Relaxed structures: TaMoN2

In TaMoN2, one N atom in 16 (site 2 of 4) was replaced by C, O or P. All runs used one cell of 32 atoms, in which the atoms and the lattice relaxed.

TaMoN2 (P3m1), relaxed in PBEsol (VASP):
{"group": "P3m1", "cell": {"a": 2.873, "c": 11.456}, "sites": [["Mo", "1a", 0, 0, 0.5014], ["Mo", "1a", 0, 0, 0.7464], ["N", "1b", "1/3", "2/3", 0.1288], ["N", "1b", "1/3", "2/3", 0.3768], ["N", "1c", "2/3", "1/3", 0.629], ["N", "1c", "2/3", "1/3", 0.8665], ["Ta", "1a", 0, 0, 0.253], ["Ta", "1a", 0, 0, 0.9982]]}

C substituting for N (site 2 of 4) in TaMoN2 (P3m1), 1 in 16, relaxed in PBEsol (VASP):
{"group": "P3m1", "cell": {"a": 5.756, "c": 11.44}, "sites": [["C", "1a", 0, 0, 0.6289], ["Mo", "1c", "2/3", "1/3", 0.5012], ["Mo", "1c", "2/3", "1/3", 0.7458], ["Mo", "3d", 0.1628, 0.3256, 0.5023], ["Mo", "3d", 0.1667, 0.3334, 0.7463], ["N", "1a", 0, 0, 0.8666], ["N", "1b", "1/3", "2/3", 0.1286], ["N", "1b", "1/3", "2/3", 0.376], ["N", "3d", 0.0012, 0.5006, 0.6284], ["N", "3d", 0.3329, 0.1664, 0.3768], ["N", "3d", 0.3333, 0.1666, 0.1287], ["N", "3d", 0.501, 0.0021, 0.8669], ["Ta", "1c", "2/3", "1/3", 0.2532], ["Ta", "1c", "2/3", "1/3", 0.9982], ["Ta", "3d", 0.1667, 0.3333, 0.9981], ["Ta", "3d", 0.1669, 0.3338, 0.2531]]}

O substituting for N (site 2 of 4) in TaMoN2 (P3m1), 1 in 16, relaxed in PBEsol (VASP):
{"group": "P3m1", "cell": {"a": 5.751, "c": 11.483}, "sites": [["Mo", "1c", "2/3", "1/3", 0.5009], ["Mo", "1c", "2/3", "1/3", 0.7473], ["Mo", "3d", 0.1688, 0.3375, 0.7489], ["Mo", "3d", 0.1778, 0.3556, 0.5], ["N", "1a", 0, 0, 0.8648], ["N", "1b", "1/3", "2/3", 0.1283], ["N", "1b", "1/3", "2/3", 0.3747], ["N", "3d", 0.0011, 0.5005, 0.8688], ["N", "3d", 0.0016, 0.5008, 0.6308], ["N", "3d", 0.3337, 0.1669, 0.3779], ["N", "3d", 0.3338, 0.1669, 0.1289], ["O", "1a", 0, 0, 0.6135], ["Ta", "1c", "2/3", "1/3", 0.253], ["Ta", "1c", "2/3", "1/3", 0.9988], ["Ta", "3d", 0.1659, 0.3318, 0.9986], ["Ta", "3d", 0.166, 0.332, 0.2523]]}

P substituting for N (site 2 of 4) in TaMoN2 (P3m1), 1 in 16, relaxed in PBEsol (VASP):
{"group": "P3m1", "cell": {"a": 5.811, "c": 11.533}, "sites": [["Mo", "1c", "2/3", "1/3", 0.5001], ["Mo", "1c", "2/3", "1/3", 0.7463], ["Mo", "3d", 0.1744, 0.3487, 0.7529], ["Mo", "3d", 0.1813, 0.3626, 0.4966], ["N", "1a", 0, 0, 0.87], ["N", "1b", "1/3", "2/3", 0.1277], ["N", "1b", "1/3", "2/3", 0.3654], ["N", "3d", 0.0052, 0.5026, 0.6305], ["N", "3d", 0.3343, 0.1671, 0.1286], ["N", "3d", 0.3357, 0.1679, 0.3752], ["N", "3d", 0.5027, 0.0054, 0.8717], ["P", "1a", 0, 0, 0.6215], ["Ta", "1c", "2/3", "1/3", 0.2521], ["Ta", "1c", "2/3", "1/3", 0.9996], ["Ta", "3d", 0.1655, 0.3311, 0.9992], ["Ta", "3d", 0.166, 0.332, 0.251]]}
